Relaxed structures: Ti4Mo4C5

Biaxial strain was applied to Ti4Mo4C5 in the (010) plane. Positive strain is tensile. Indices refer to the conventional cell of the ordered crystal (Cm). On the hexagonal axes of the simpler crystal in which Ti and Mo aren't told apart, (010) is of the type {11-20}. The atoms and the rest of the lattice relaxed, so that the only stress is the imposed one.

Ti4Mo4C5 (Cm), -1% biaxial strain in the (010) plane, relaxed in PBE:
{"group": "Cm", "cell": {"a": 10.304, "b": 6.135, "c": 5.99, "beta": 124.88}, "sites": [["C", "2a", 0.0003, 0.5, 0.4941], ["C", "2a", 0.4993, 0.5, 0.004], ["C", "2a", 0.4994, 0.5, 0.4979], ["C", "4b", 0.2508, 0.25, 0.001], ["Mo", "2a", 0.2509, 0.5, 0.7671], ["Mo", "2a", 0.2522, 0, 0.2359], ["Mo", "4b", 0.002, 0.2441, 0.7468], ["Ti", "2a", 0.2497, 0.5, 0.2522], ["Ti", "2a", 0.2499, 0, 0.7486], ["Ti", "4b", 0.4963, 0.2589, 0.2523]]}

Ti4Mo4C5 (Cm), +1% biaxial strain in the (010) plane, relaxed in PBE:
{"group": "Cm", "cell": {"a": 10.512, "b": 6.054, "c": 6.111, "beta": 124.88}, "sites": [["C", "2a", 0.0003, 0, 0.5022], ["C", "2a", 0.0004, 0.5, 0.5052], ["C", "2a", 0.0008, 0, 0.996], ["C", "4b", 0.2493, 0.2499, 0.9995], ["Mo", "2a", 0.2479, 0, 0.231], ["Mo", "2a", 0.2491, 0.5, 0.7665], ["Mo", "4b", 0.4964, 0.2558, 0.2525], ["Ti", "2a", 0.2476, 0, 0.7463], ["Ti", "2a", 0.2527, 0.5, 0.253], ["Ti", "4b", 0.0049, 0.2422, 0.7479]]}

Ti4Mo4C5 (Cm), +2% biaxial strain in the (010) plane, relaxed in PBE:
{"group": "Cm", "cell": {"a": 10.616, "b": 6.019, "c": 6.171, "beta": 124.88}, "sites": [["C", "2a", 0.0001, 0, 0.5021], ["C", "2a", 0.0007, 0.5, 0.5049], ["C", "2a", 0.0009, 0, 0.9962], ["C", "4b", 0.2494, 0.2498, 0.9998], ["Mo", "2a", 0.2472, 0, 0.2296], ["Mo", "2a", 0.2499, 0.5, 0.7682], ["Mo", "4b", 0.4956, 0.2556, 0.2524], ["Ti", "2a", 0.2464, 0, 0.7459], ["Ti", "2a", 0.2539, 0.5, 0.2535], ["Ti", "4b", 0.0054, 0.2427, 0.7477]]}

Ti4Mo4C5 (Cm), +2% biaxial strain in the (010) plane, other dimensions held, relaxed in PBE:
{"group": "Cm", "cell": {"a": 10.616, "b": 6.093, "c": 6.171, "beta": 124.88}, "sites": [["C", "2a", 0.0001, 0, 0.502], ["C", "2a", 0.0008, 0.5, 0.5046], ["C", "2a", 0.0012, 0, 0.9968], ["C", "4b", 0.2494, 0.2498, 0.9996], ["Mo", "2a", 0.2478, 0, 0.2287], ["Mo", "2a", 0.2494, 0.5, 0.769], ["Mo", "4b", 0.4954, 0.2568, 0.2526], ["Ti", "2a", 0.2464, 0, 0.7468], ["Ti", "2a", 0.2537, 0.5, 0.2524], ["Ti", "4b", 0.0055, 0.2417, 0.7476]]}
